CdCo2Sb2P6O24 (R-3)

This crystal was derived from CdFe2Sb2P6O24 (R-3) by replacing Fe by Co.

How was it computed?
The geometry is from PBE (VASP, 520 eV cutoff) under symmetry constraints. Single-point runs followed with local-orbital PBE+U (GPAW; U = 3.3 eV on Co 3d, U = 4.0 eV on Fe 3d). Values from the machine-learned potential PET-OMat-S follow a separate relaxation.

Computing times, on virtual CPUs of a shared server
Method | k-points | One run
PBE (VASP) | 3×3×3 | not given
PBE+U (GPAW) | 3×3×3 | 5.9 min on 6 CPUs
PET-OMat-S | n/a | under 1 s on 1 CPU
One run is the wall time to compute the 35-atom cell from scratch, at fixed geometry with those k-points, plus any analysis of its bands, orbitals and charges, which differs between methods.

The formation energy's elemental references include orthorhombic P. The spins were started parallel, and another order may lie lower.

Where are the atoms?
data_CdCo2Sb2P6O24
_symmetry_space_group_name_H-M 'R-3'
_symmetry_Int_Tables_number 148
_cell_length_a 8.477
_cell_length_b 8.477
_cell_length_c 22.041
_cell_angle_alpha 90
_cell_angle_beta 90
_cell_angle_gamma 120
loop_
_atom_site_label
_atom_site_fract_x
_atom_site_fract_y
_atom_site_fract_z
O1 0.4451 0.1853 0.029
O2 0.0799 0.2191 0.4057
O3 0.1972 0.2003 0.1907
O4 0.0225 0.1908 0.0834
P1 0.3737 0.0456 0.0834
Co1 0 0 0.1482
Cd1 0 0 0
Sb1 0 0 0.3542

Cd has 6 O at 2.39 Å; Co has 6 O at 1.93 to 2.09 Å; Sb has 6 O at 1.99 Å.

What does the calculation predict?
Band gap (eV): PBE gives 0.15, PBE+U gives 1.26
Formation energy (eV/atom): PBE gives −1.773
Spin moment per atom (μB): PBE gives 0.23, PBE+U gives 0.23
Volume per atom (Å³): PBE gives 13.06, PET-OMat-S gives 13.00
Bulk modulus (GPa): PET-OMat-S gives 71
Harmonic-mean electron mass (m_e): PBE+U gives 3.453

The PBE gap is so narrow that the bands may be crossed or inverted.

What is known of its stability?
At 0 K, PET-OMat-S finds no imaginary vibration at the zone centre.